Relaxed structures: Sb4Se3Te3

In Sb4Se3Te3, one Sb atom in 12 (site 1 of 2) was replaced by Si or Pb. All runs used one cell of 30 atoms, in which the atoms and the lattice relaxed.

Sb4Se3Te3 (P-1), relaxed in rVV10:
{"group": "P-1", "cell": {"a": 4.261, "b": 7.386, "c": 10.232, "alpha": 96.46, "beta": 101.93, "gamma": 90.09}, "sites": [["Sb", "2i", 0.1011, 0.7093, 0.2025], ["Sb", "2i", 0.4041, 0.8168, 0.8079], ["Se", "1a", 0, 0, 0], ["Se", "2i", 0.3218, 0.1069, 0.6433], ["Te", "1e", 0.5, 0.5, 0], ["Te", "2i", 0.1821, 0.3847, 0.3669]]}

Si substituting for Sb (site 1 of 2) in Sb4Se3Te3 (P-1), 1 in 12, relaxed in rVV10:
30
Lattice="0.7997 4.2188 -7.2575 -10.0635 -2.1367 -0.0425 -0.7714 8.4599 7.2737" pbc="T T T"
Si -1.677 4.24 -5.154
Te -5.847 2.081 -4.518
Te 0.351 2.158 -3.656
Te -9.647 4.162 -3.677
Te -3.314 4.211 -2.905
Te -3.385 8.476 -2.718
Sb -7.856 6.25 -2.199
Sb -7.735 2.07 -2.147
Sb -1.685 2.093 -1.354
Sb -1.822 6.319 -1.315
Sb -1.735 10.619 -1.267
Se -6.333 4.17 -0.864
Se -6.407 -0.031 -0.848
Se -6.392 8.445 -0.822
Se -10.049 -2.115 -0.044
Se 0.007 4.211 0.015
Se -10.033 6.321 -0.038
Se -3.662 6.303 0.783
Se -3.614 1.904 0.925
Se -3.593 10.815 0.918
Sb -8.303 -0.005 1.315
Sb -8.212 4.217 1.291
Sb -8.163 8.411 1.251
Sb -2.263 4.137 2.154
Sb -2.224 8.503 2.151
Te -6.638 6.311 2.736
Te -6.661 2.102 2.752
Te -0.413 6.341 3.613
Te -4.138 8.463 4.484
Sb -8.713 6.376 5.102

Pb substituting for Sb (site 1 of 2) in Sb4Se3Te3 (P-1), 1 in 12, relaxed in rVV10:
30
Lattice="0.8089 4.2438 -7.3125 -10.0551 -2.1466 -0.0271 -0.7898 8.5426 7.3467" pbc="T T T"
Pb -1.5 4.233 -5.238
Te -5.844 2.101 -4.523
Te -9.607 -0.037 -3.641
Te -9.611 4.251 -3.648
Te -3.365 8.512 -2.798
Te -3.422 4.29 -2.701
Sb -7.8 2.103 -2.158
Sb -7.799 6.373 -2.143
Sb -1.827 2.189 -1.336
Sb -1.741 6.366 -1.346
Sb -1.787 10.609 -1.318
Se -6.37 -0.013 -0.8
Se -6.396 4.254 -0.787
Se -6.375 8.472 -0.789
Se 0.004 4.265 0.008
Se -10.036 6.399 0.023
Se -3.717 10.47 0.745
Se -3.719 2.319 0.764
Se -3.641 6.413 0.84
Sb -8.224 -0.039 1.298
Sb -8.213 4.265 1.347
Sb -8.243 8.513 1.327
Sb -2.282 4.265 2.117
Sb -2.296 8.532 2.142
Te -6.649 2.118 2.806
Te -6.633 6.378 2.792
Te -10.413 4.268 3.689
Te -4.195 8.551 4.57
Sb -8.61 6.365 5.172
Se -10.745 6.397 7.295
